Crystal record: W3ReS6Se2 (Cm)

The starting structure is that of WS2 (R3m), with 1/4 of the S replaced by Se and 1/4 of the W replaced by Re in one ordered arrangement.

How was it computed?
VASP relaxed the cell in PBE+D3(BJ), with PBE PAW potentials (S, Se, W_sv, Re), a 450 eV cutoff, Gaussian smearing of 0.1 eV.

Computing times, on virtual CPUs of a shared server
Method | k-points | One run
PBE+D3(BJ) (VASP) | 10×10×3 | 3.7 min on 4 CPUs
One run is the wall time to compute the 12-atom cell from scratch, at fixed geometry with those k-points, plus any analysis of its bands, orbitals and charges, which differs between methods.

The density of states is a broadened average over interpolated bands, and can be 20% or more from the value at the Fermi level itself. The orbitals' densities at the program's own Fermi level add up to more than the PBE+D3(BJ) density of states. Two such values in three are over 10% too low, and some by half. The formation energy's elemental references include the S8 molecule.

What does the calculation predict?
Property | PBE+D3(BJ)
Formation energy (eV/atom) | −0.713
Volume per atom (Å³) | 17.78
Density of states within 0.4 eV of E_F (states/eV per atom) | 0.29

It has no band gap in PBE+D3(BJ), and the states at the Fermi level are mainly Re d and W d.

Where are the atoms?
The crystal is monoclinic, Cm (No. 8), with a = 12.444 Å, b = 3.166 Å, c = 10.946 Å, β = 98.3°. Its sites are S 2a (0.1273, 0, 0.1867), 2a (0.3751, 0, 0.3979), 2a (0.6319, 0, 0.4375), 2a (0.8740, 0, 0.6436), 2a (0.1310, 0, 0.6890), 2a (0.6250, 0, 0.9392); Se 2a (0.8586, 0, 0.1448), 2a (0.3569, 0, 0.8913); W 2a (0.5020, 0, 0.2512), 2a (0.0040, 0, 0.5005), 2a (0.5016, 0, 0.7477); Re 2a (0.0003, 0, 0.0017).